Relaxed structures: Pb2HfTiO6

Hydrostatic pressure was applied to Pb2HfTiO6. The atoms and the lattice relaxed at each pressure.

Pb2HfTiO6 (P4mm), at 5 GPa, relaxed in PBE (VASP):
{"group": "P4mm", "cell": {"a": 4.01, "c": 8.223}, "sites": [["Hf", "1b", 0.5, 0.5, 0.7176], ["O", "1b", 0.5, 0.5, 0.4773], ["O", "1b", 0.5, 0.5, 0.9988], ["O", "2c", 0, 0.5, 0.2422], ["O", "2c", 0, 0.5, 0.7605], ["Pb", "1a", 0, 0, 0.4329], ["Pb", "1a", 0, 0, 0.9593], ["Ti", "1b", 0.5, 0.5, 0.2184]]}

Pb2HfTiO6 (P4mm), at 10 GPa, relaxed in PBE (VASP):
{"group": "P4mm", "cell": {"a": 3.98, "c": 8.102}, "sites": [["Hf", "1b", 0.5, 0.5, 0.7185], ["O", "1b", 0.5, 0.5, 0.4746], ["O", "1b", 0.5, 0.5, 0.9961], ["O", "2c", 0, 0.5, 0.2411], ["O", "2c", 0, 0.5, 0.7593], ["Pb", "1a", 0, 0, 0.4373], ["Pb", "1a", 0, 0, 0.9633], ["Ti", "1b", 0.5, 0.5, 0.2192]]}

Pb2HfTiO6 (P4mm), at 15 GPa, relaxed in PBE (VASP):
{"group": "P4mm", "cell": {"a": 3.949, "c": 8.02}, "sites": [["Hf", "1b", 0.5, 0.5, 0.7184], ["O", "1b", 0.5, 0.5, 0.4728], ["O", "1b", 0.5, 0.5, 0.9943], ["O", "2c", 0, 0.5, 0.2404], ["O", "2c", 0, 0.5, 0.7589], ["Pb", "1a", 0, 0, 0.4405], ["Pb", "1a", 0, 0, 0.9661], ["Ti", "1b", 0.5, 0.5, 0.2192]]}

Pb2HfTiO6 (P4mm), at 20 GPa, relaxed in PBE (VASP):
{"group": "P4mm", "cell": {"a": 3.919, "c": 7.956}, "sites": [["Hf", "1b", 0.5, 0.5, 0.7179], ["O", "1b", 0.5, 0.5, 0.4714], ["O", "1b", 0.5, 0.5, 0.9928], ["O", "2c", 0, 0.5, 0.24], ["O", "2c", 0, 0.5, 0.7589], ["Pb", "1a", 0, 0, 0.4429], ["Pb", "1a", 0, 0, 0.9681], ["Ti", "1b", 0.5, 0.5, 0.2188]]}
